La2Sn3SiSb2 (Fmmm)

La2Sn3SiSb2 was derived from LaSn2Sb (P4/mmm) by replacing 25% of the Sn by Si in an ordered pattern.

The DFT code relaxed the cell in r2SCAN, with the DFT code's soft PAW datasets, plane waves to 500 eV, Gaussian smearing of 0.1 eV. A copy was also relaxed with the hybrid HSE06, PBEsol and the machine-learned potential PET-OMat-S.

Computing times, on virtual CPUs of a shared AMD EPYC server
Method | k-points | One run
r2SCAN | 7×7×7 | 83 s on 1 CPU
PBEsol | 7×7×7 | 53 s on 1 CPU
HSE06 | 6×6×6 | 62 s on 6 CPUs
PET-OMat-S | n/a | under 1 s on 1 CPU
One run is the wall time to compute the 8-atom cell from scratch, at fixed geometry with those k-points, plus any analysis of its bands, orbitals and charges, which differs between methods.

HSE06 tends to make a metal's bands too wide and its moments too large, so a GGA is often nearer to measurement. The density of states is a broadened average over interpolated bands, and can be 20% or more from the value at the Fermi level itself.

data_La2Sn3SiSb2
_symmetry_space_group_name_H-M 'Fmmm'
_symmetry_Int_Tables_number 69
_cell_length_a 9.035
_cell_length_b 9.725
_cell_length_c 9.748
_cell_angle_alpha 90
_cell_angle_beta 90
_cell_angle_gamma 90
loop_
_atom_site_label
_atom_site_fract_x
_atom_site_fract_y
_atom_site_fract_z
Si1 0 0 0
Sn1 0 0 0.5
Sn2 0.25 0 0.25
Sb1 0 0.25 0.25
La1 0.25 0.25 0

At 0 K, r2SCAN finds it unstable, with imaginary vibration at the zone centre (down to 88i cm⁻¹).

Property | Method and value
Formation energy (eV/atom) | r2SCAN gives −0.477, HSE06 gives −0.494, PBEsol gives −0.552, PET-OMat-S gives −0.489
Volume per atom (Å³) | r2SCAN gives 26.76, HSE06 gives 26.43, PBEsol gives 25.53, PET-OMat-S gives 26.88
Bulk modulus (GPa) | HSE06 gives 62, PBEsol gives 66, PET-OMat-S gives 57
Density of states within 0.4 eV of E_F (states/eV per atom) | r2SCAN gives 0.57, HSE06 gives 0.49, PBEsol gives 0.61
Shear modulus (GPa) | PBEsol gives 29, PET-OMat-S gives 26
Debye temperature from elasticity (K) | PBEsol gives 225, PET-OMat-S gives 214

It has no band gap in r2SCAN. It has none in HSE06 either.